Magnetic moments of EuCo5As3 (Cmcm)

The starting structure is that of SrNi5As3 (Cmcm), with Sr replaced by Eu, and Ni replaced by Co.

VASP relaxed the atoms and the lattice in PBE+U, with PBE PAW potentials (Co, As, Eu), a 520 eV cutoff, Gaussian smearing of 0.1 eV, U = 6 eV on Eu f and 8×8×2 k-points along the computed cell's own vectors. The spins are collinear and spin–orbit coupling is left out, so no moment has an orbital part. An atom's moment is the part within a sphere round it, so the atoms' moments needn't add up to the cell's. In a test, a search of spin orders like the one below ended with antiparallel spins for three in four known antiferromagnets, and with parallel ones for seven in eight ferromagnets.

Computing times, on virtual CPUs of a shared Intel Xeon server
Method | k-points | Work | Runs | Total CPU time
PBE+U (VASP) | 8×8×2 | 1 cell of 18 atoms, relaxed | 4 | 26 h
A total includes any relaxation, mostly from another method's geometry, and further runs for band edges, spin states, other properties or references, whose cells and meshes can differ.

The PBE+U formation energy is against the pure elements, each relaxed by the same method, and has no fitted corrections. In a test on known compounds, such values lay typically 0.05 eV per atom from measured enthalpies, and over 0.18 in one case of ten. It doesn't show whether the crystal is stable against other compounds.

Net spin moment of the 18-atom cell: PBE+U gives 11.48 μB
Formation energy: PBE+U gives −0.402 eV/atom
Volume: PBE+U gives 14.73 Å³ per atom

In PBE+U the state given has antiparallel spins that don't cancel, and no gap or one of under 0.1 eV. Its spins started with sizes of 2.5 μB on Co and 7 μB on Eu. The crystal was first relaxed from a start with the spin of Eu opposed to those of the 3d metals, and two other patterns of signs were then tried at that geometry. The first state is the one given. The nearest other had antiparallel spins that cancel, and lay 2 meV per atom of Co or Eu above it. So small a difference leaves the true order open. The relaxation kept the symmetry of the atoms and their starting spins. Any distortions of under 0.02 Å were then averaged out.

The crystal is orthorhombic (Cmcm). Its 18-atom cell in extended XYZ format, in Å:
18
Lattice="1.8719 -6.0199 0 1.8719 6.0199 0 0 0 11.768" pbc="T T T"
Co 1.872 3.697 5.121
Co 1.872 -3.697 11.005
Co 0 0 5.884
Co 0 0 0
Co 1.872 -0.65 1.67
Co 1.872 0.65 10.098
Co 1.872 0.65 7.554
Co 1.872 3.697 0.763
Co 1.872 -3.697 6.647
Co 1.872 -0.65 4.214
As 1.872 -1.446 11.258
As 1.872 4.712 2.942
As 1.872 -1.446 6.394
As 1.872 1.446 5.374
As 1.872 -4.712 8.826
As 1.872 1.446 0.51
Eu 1.872 4.044 8.826
Eu 1.872 -4.044 2.942

Spin moments in μB, in the same order of atoms:
PBE+U: −0.16 −0.16 −0.31 −0.31 −0.37 −0.37 −0.37 −0.16 −0.16 −0.37 0.00 0.00 0.00 0.00 0.00 0.00 6.71 6.71